Sc3WN4 (P2/c)

This crystal was modelled from Sc3MoN4 (P2/c) by replacing Mo by W.

VASP relaxed the cell in r2SCAN, with PBE PAW potentials (N, Sc_sv, W_sv), a 520 eV cutoff, Gaussian smearing of 0.1 eV. A copy was also relaxed with PBEsol (VASP) and the machine-learned potential PET-OMat-S.

Computing times, on virtual CPUs of a shared Intel Xeon server
Method | k-points | One run
r2SCAN (VASP) | 6×5×6 | not given
r2SCAN (GPAW) | 6×5×6 | 35 min on 8 CPUs
PBEsol (VASP) | 6×5×6 | not given
HSE06 (VASP) | 4×3×4 | not given
PET-OMat-S | n/a | under 1 s on 1 CPU
One run is the wall time to compute the 16-atom cell from scratch, at fixed geometry with those k-points, plus any analysis of its bands, orbitals and charges, which differs between methods.

A machine-learned potential finds that this structure, once disturbed, distorts and gains at least 6 meV per atom. The density of states is a broadened average over interpolated bands, and can be 20% or more from the value at the Fermi level itself.

data_Sc3WN4
_symmetry_space_group_name_H-M 'P2/c'
_symmetry_Int_Tables_number 13
_cell_length_a 5.461
_cell_length_b 6.279
_cell_length_c 5.371
_cell_angle_alpha 90
_cell_angle_beta 109.2
_cell_angle_gamma 90
loop_
_atom_site_label
_atom_site_fract_x
_atom_site_fract_y
_atom_site_fract_z
N1 0.2514 0.1273 0.0006
N2 0.2562 0.6317 0.0024
Sc1 0 0.1259 0.25
Sc2 0 0.6286 0.25
Sc3 0.5 0.3781 0.25
W1 0.5 0.108 0.75

Formation energy (eV/atom): r2SCAN gives −1.756, PBEsol gives −1.724, PET-OMat-S gives −1.572
Volume per atom (Å³): r2SCAN gives 10.87, PBEsol gives 10.61, PET-OMat-S gives 10.94
Density of states within 0.4 eV of E_F (states/eV per atom): r2SCAN gives 0.17, PBEsol gives 0.20

It has no band gap in r2SCAN, and the states at the Fermi level are mainly W d and Sc d.

At 0 K, PET-OMat-S finds it unstable, with imaginary vibration at the zone centre (down to 94i cm⁻¹).